EuAl7Ge3 (R-3c)

The starting structure is that of CeAu3Al7 (R-3c), with Ce replaced by Eu, and Au replaced by Ge.

Method
VASP relaxed the atoms and the lattice in PBE+U, with PBE PAW potentials (Al, Ge_d, Eu), a 520 eV cutoff, Gaussian smearing of 0.1 eV, U = 6 eV on Eu f and 4×4×4 k-points along the computed cell's own vectors. The spins are collinear and spin–orbit coupling is left out, so no moment has an orbital part. An atom's moment is the part within a sphere round it, so the atoms' moments needn't add up to the cell's. In a test, a search of spin orders like the one below ended with antiparallel spins for three in four known antiferromagnets, and with parallel ones for seven in eight ferromagnets.

Computing times, on virtual CPUs of a shared server
Method | k-points | Work | Runs | Total CPU time
PBE+U (VASP) | 4×4×4 | 1 cell of 22 atoms, relaxed | 5 | 6.5 h
A total includes any relaxation, mostly from another method's geometry, and further runs for band edges, spin states, other properties or references, whose cells and meshes can differ.

A machine-learned potential finds that the relaxed structure, once disturbed, distorts and gains about 12 meV per atom or more. The PBE+U formation energy is against the pure elements, each relaxed by the same method, and has no fitted corrections. In a test on known compounds, such values lay typically 0.05 eV per atom from measured enthalpies, and over 0.18 in one case of ten. It doesn't show whether the crystal is stable against other compounds.

Structure
The crystal is trigonal, R-3c (No. 167, hexagonal axes), with a = 8.651 Å, c = 20.476 Å. These and the sites are of the conventional cell, and the computed one has 22 atoms.

Element | Site | Position | Spin moment in PBE+U (μB)
Al | 36f | 0.1935, 0.1998, 0.1334 | 0.00
Al | 6a | 0, 0, 1/4 | 0.00
Ge | 18e | 0, 0.6845, 1/4 | −0.01
Eu | 6b | 0, 0, 0 | 6.73

Results
Property | Method and value
Net spin moment of the 22-atom cell | PBE+U gives 14.31 μB
Formation energy | PBE+U gives −0.004 eV/atom
Volume | PBE+U gives 20.11 Å³ per atom

In PBE+U the state given has parallel spins, and no gap or one of under 0.1 eV. Its spins started with sizes of 7 μB on Eu. The crystal was first relaxed from a start with parallel spins, and one other pattern of signs was then tried at that geometry. The first state is the one given. The other had antiparallel spins that cancel, and lay 6 meV per atom of Eu above it. So small a difference leaves the true order open. The relaxation kept the symmetry of the atoms and their starting spins. Any distortions of under 0.02 Å were then averaged out.